Relaxed structures: Mg2Zn3O5

Biaxial strain was applied to Mg2Zn3O5 in the (001) plane. Positive strain is tensile. The atoms and the rest of the lattice relaxed, so that the only stress is the imposed one.

Mg2Zn3O5 (Imm2), -1% biaxial strain in the (001) plane, relaxed in r2SCAN (VASP):
{"group": "Imm2", "cell": {"a": 3.196, "b": 15.926, "c": 4.625}, "sites": [["Mg", "4d", 0, 0.3002, 0.9949], ["O", "2a", 0, 0, 0.2515], ["O", "4d", 0, 0.2016, 0.2506], ["O", "4d", 0, 0.3988, 0.2492], ["Zn", "2b", 0, 0.5, 0.0051], ["Zn", "4d", 0, 0.1006, 0.002]]}

Mg2Zn3O5 (Imm2), -1% biaxial strain in the (001) plane, relaxed in PBEsol (VASP):
{"group": "Imm2", "cell": {"a": 3.2, "b": 15.926, "c": 4.628}, "sites": [["Mg", "4d", 0, 0.3006, 0.9943], ["O", "2a", 0, 0, 0.2526], ["O", "4d", 0, 0.2014, 0.2493], ["O", "4d", 0, 0.3992, 0.2505], ["Zn", "2b", 0, 0.5, 0.005], ["Zn", "4d", 0, 0.1004, 0.0021]]}

Mg2Zn3O5 (Imm2), -0.5% biaxial strain in the (001) plane, relaxed in r2SCAN (VASP):
{"group": "Imm2", "cell": {"a": 3.212, "b": 16.006, "c": 4.592}, "sites": [["Mg", "4d", 0, 0.1997, 0.0051], ["O", "2b", 0, 0.5, 0.7485], ["O", "4d", 0, 0.1012, 0.7508], ["O", "4d", 0, 0.2984, 0.7494], ["Zn", "2a", 0, 0, 0.995], ["Zn", "4d", 0, 0.3994, 0.998]]}

Mg2Zn3O5 (Imm2), -0.5% biaxial strain in the (001) plane, relaxed in PBEsol (VASP):
{"group": "Imm2", "cell": {"a": 3.217, "b": 16.006, "c": 4.594}, "sites": [["Mg", "4d", 0, 0.1994, 0.0057], ["O", "2b", 0, 0.5, 0.7474], ["O", "4d", 0, 0.1008, 0.7494], ["O", "4d", 0, 0.2987, 0.7508], ["Zn", "2a", 0, 0, 0.995], ["Zn", "4d", 0, 0.3996, 0.9978]]}

Mg2Zn3O5 (Imm2), +0.5% biaxial strain in the (001) plane, relaxed in r2SCAN (VASP):
{"group": "Imm2", "cell": {"a": 3.245, "b": 16.167, "c": 4.522}, "sites": [["Mg", "4d", 0, 0.3003, 0.0055], ["O", "2a", 0, 0, 0.7483], ["O", "4d", 0, 0.2016, 0.7497], ["O", "4d", 0, 0.3988, 0.7507], ["Zn", "2b", 0, 0.5, 0.9945], ["Zn", "4d", 0, 0.1006, 0.9977]]}

Mg2Zn3O5 (Imm2), +0.5% biaxial strain in the (001) plane, relaxed in PBEsol (VASP):
{"group": "Imm2", "cell": {"a": 3.249, "b": 16.167, "c": 4.525}, "sites": [["Mg", "4d", 0, 0.3007, 0.9941], ["O", "2a", 0, 0, 0.2528], ["O", "4d", 0, 0.2013, 0.249], ["O", "4d", 0, 0.3993, 0.2508], ["Zn", "2b", 0, 0.5, 0.005], ["Zn", "4d", 0, 0.1003, 0.0022]]}

Mg2Zn3O5 (Imm2), +1% biaxial strain in the (001) plane, relaxed in r2SCAN (VASP):
{"group": "Imm2", "cell": {"a": 3.261, "b": 16.248, "c": 4.487}, "sites": [["Mg", "4d", 0, 0.3004, 0.9943], ["O", "2a", 0, 0, 0.2519], ["O", "4d", 0, 0.2016, 0.2501], ["O", "4d", 0, 0.3989, 0.2494], ["Zn", "2b", 0, 0.5, 0.0057], ["Zn", "4d", 0, 0.1005, 0.0025]]}

Mg2Zn3O5 (Imm2), +1% biaxial strain in the (001) plane, relaxed in PBEsol (VASP):
{"group": "Imm2", "cell": {"a": 3.265, "b": 16.247, "c": 4.489}, "sites": [["Mg", "4d", 0, 0.3008, 0.994], ["O", "2a", 0, 0, 0.2529], ["O", "4d", 0, 0.2013, 0.2489], ["O", "4d", 0, 0.3994, 0.2508], ["Zn", "2b", 0, 0.5, 0.0051], ["Zn", "4d", 0, 0.1002, 0.0023]]}

Mg2Zn3O5 (Imm2), +1% biaxial strain in the (001) plane, other dimensions held, relaxed in r2SCAN (VASP):
{"group": "Imm2", "cell": {"a": 3.261, "b": 16.248, "c": 4.558}, "sites": [["Mg", "4d", 0, 0.3004, 0.9946], ["O", "2a", 0, 0, 0.2519], ["O", "4d", 0, 0.2015, 0.2501], ["O", "4d", 0, 0.3989, 0.2494], ["Zn", "2b", 0, 0.5, 0.0053], ["Zn", "4d", 0, 0.1004, 0.0022]]}

Mg2Zn3O5 (Imm2), +1% biaxial strain in the (001) plane, other dimensions held, relaxed in PBEsol (VASP):
{"group": "Imm2", "cell": {"a": 3.265, "b": 16.247, "c": 4.56}, "sites": [["Mg", "4d", 0, 0.3007, 0.9941], ["O", "2a", 0, 0, 0.253], ["O", "4d", 0, 0.2012, 0.2487], ["O", "4d", 0, 0.3994, 0.2509], ["Zn", "2b", 0, 0.5, 0.0052], ["Zn", "4d", 0, 0.1002, 0.0023]]}
